La2CoIr3 (R-3m)

La2CoIr3 was built from UIr2 (Fd-3m) by replacing U by La, then replacing 25% of the Ir by Co in an ordered pattern.

How was it computed?
r2SCAN: meta-GGA DFT (our DFT code), gave the structure
HSE06: hybrid DFT (our DFT code), relaxed for itself
PBEsol: plane-wave DFT (our DFT code), relaxed for itself

Computing times, on virtual CPUs of a shared AMD EPYC server
Method | k-points | One run
r2SCAN (our DFT code) | 8×8×8 | 48 s on 1 CPU
PBEsol (our DFT code) | 8×8×8 | 29 s on 1 CPU
rMS-RPBEl (VASP) | 8×8×8 | not given
r2SCAN+rVV10 (our DFT code) | 8×8×8 | 33 s on 1 CPU
HSE06 (our DFT code) | 7×7×7 | 55 s on 6 CPUs
One run is the wall time to compute the 6-atom cell from scratch, at fixed geometry with those k-points, plus any analysis of its bands, orbitals and charges, which differs between methods.

The properties listed below are for a state with no moment on Co. HSE06 tends to make a metal's bands too wide and its moments too large, so a GGA is often nearer to measurement. The density of states is a broadened average over interpolated bands, and can be 20% or more from the value at the Fermi level itself.

Where are the atoms?
The crystal is trigonal (R-3m). Its primitive cell in POSCAR format:
La2CoIr3
1.0
0 3.8635 3.8635
3.7316 0.1319 3.7316
3.8635 3.8635 0
Co Ir La
1 3 2
Direct
0.125 0.625 0.125
0.125 0.125 0.625
0.625 0.125 0.125
0.125 0.125 0.125
0.751 0.7471 0.751
0.499 0.5029 0.499

What is known of its stability?
At 0 K, r2SCAN finds no imaginary vibration at the zone centre. Its r2SCAN energy of mixing from LaIr2 and LaCo2 in the Fd-3m structure is −8 meV/atom.

What does the calculation predict?
Property | r2SCAN | HSE06 | PBEsol
Formation energy (eV/atom) | −0.572 | −0.497 | −0.553
Volume per atom (Å³) | 18.24 | 18.01 | 17.77
Bulk modulus (GPa) | n/a | n/a | 179
Density of states within 0.4 eV of E_F (states/eV per atom) | 0.89 | 0.51 | 0.97
Shear modulus (GPa) | n/a | n/a | 60
Debye temperature from elasticity (K) | n/a | n/a | 264

It has no band gap in r2SCAN, and the states at the Fermi level are mainly Co d and Ir d. It has none in HSE06 either. The machine-learned potential MACE-MPA-0 disagrees on the shear modulus, giving 37 GPa.